Monoclinic MgCd3Zn3O7 from first principles

The starting structure is that of ZnO (F-43m), with 1/7 of the Zn replaced by Mg and 3/7 of the Zn replaced by Cd in one ordered arrangement.

Method
PBE: plane-wave DFT (VASP), gave the structure
PBE0@PBE: hybrid DFT (GPAW), at the PBE geometry
MACE-MPA-0: machine-learned potential, relaxed for itself

Computing times, on virtual CPUs of a shared server
Method | k-points | One run
PBE (VASP) | 8×8×4 | not given
mBJ (VASP) | 8×8×4 | not given
PBE0@PBE (GPAW) | 4×4×2 | 21 min on 8 CPUs
MACE-MPA-0 | n/a | under 1 s on 1 CPU
One run is the wall time to compute the 14-atom cell from scratch, at fixed geometry with those k-points, plus any analysis of its bands, orbitals and charges, which differs between methods.

Structure
data_MgCd3Zn3O7
_symmetry_space_group_name_H-M 'Cm'
_symmetry_Int_Tables_number 8
_cell_length_a 14.883
_cell_length_b 3.4
_cell_length_c 8.404
_cell_angle_alpha 90
_cell_angle_beta 111.47
_cell_angle_gamma 90
loop_
_atom_site_label
_atom_site_fract_x
_atom_site_fract_y
_atom_site_fract_z
O1 0.0223 0 0.2386
O2 0.124 0 0.6654
O3 0.2861 0 0.1115
O4 0.4261 0 0.5427
O5 0.5625 0 0.9426
O6 0.7183 0 0.4312
O7 0.8673 0 0.8176
Mg1 0.5631 0 0.7061
Zn1 0.002 0 0.9872
Zn2 0.1471 0 0.4439
Zn3 0.8607 0 0.5753
Cd1 0.2791 0 0.8454
Cd2 0.4375 0 0.2847
Cd3 0.704 0 0.1577

Properties
Property | Method and value
Band gap (eV) | PBE gives 0.34, PBE0@PBE gives 2.43
Formation energy (eV/atom) | PBE gives −1.402, MACE-MPA-0 gives −1.536
Volume per atom (Å³) | PBE gives 14.14, MACE-MPA-0 gives 14.13
Bulk modulus (GPa) | MACE-MPA-0 gives 104
Harmonic-mean electron mass (m_e) | PBE gives 0.093
Harmonic-mean hole mass (m_e) | PBE gives 0.27

In PBE the gap is direct; the valence edge is mainly O p; the conduction edge is mainly O s, Cd s and Zn s.

Stability
At 0 K, MACE-MPA-0 finds no imaginary vibration in a supercell of 56 atoms.